Relaxed structures: Zr2NiAuIn

Shear strain was applied to Zr2NiAuIn between [001] and [010]. The strain is the decrease of the right angle between them, in hundredths of a radian. Indices refer to the conventional cell of the ordered crystal (Cmmm). Only the atoms relaxed in the strained cells.

Zr2NiAuIn (Cmmm), +1.2% shear strain between [001] and [010], relaxed in PBEsol (Quantum ESPRESSO):
{"group": "C2/m", "cell": {"a": 10.589, "b": 10.26, "c": 3.375, "beta": 90.69}, "sites": [["Au", "4i", 0.1292, 0.5, 0.999], ["In", "4e", 0.25, 0.25, 0], ["Ni", "4g", 0, 0.1213, 0], ["Zr", "4h", 0, 0.3099, 0.5], ["Zr", "4i", 0.1561, 0, 0.4991]]}

Zr2NiAuIn (Cmmm), +2.4% shear strain between [001] and [010], relaxed in PBEsol (Quantum ESPRESSO):
{"group": "C2/m", "cell": {"a": 10.59, "b": 10.26, "c": 3.375, "beta": 91.38}, "sites": [["Au", "4i", 0.1292, 0.5, 0.998], ["In", "4e", 0.25, 0.25, 0], ["Ni", "4g", 0, 0.1213, 0], ["Zr", "4h", 0, 0.3098, 0.5], ["Zr", "4i", 0.1561, 0, 0.4982]]}

Zr2NiAuIn (Cmmm), +3.6% shear strain between [001] and [010], relaxed in PBEsol (Quantum ESPRESSO):
{"group": "C2/m", "cell": {"a": 10.591, "b": 10.26, "c": 3.375, "beta": 92.06}, "sites": [["Au", "4i", 0.1291, 0.5, 0.997], ["In", "4e", 0.25, 0.25, 0], ["Ni", "4g", 0, 0.1213, 0], ["Zr", "4h", 0, 0.3098, 0.5], ["Zr", "4i", 0.1561, 0, 0.4974]]}
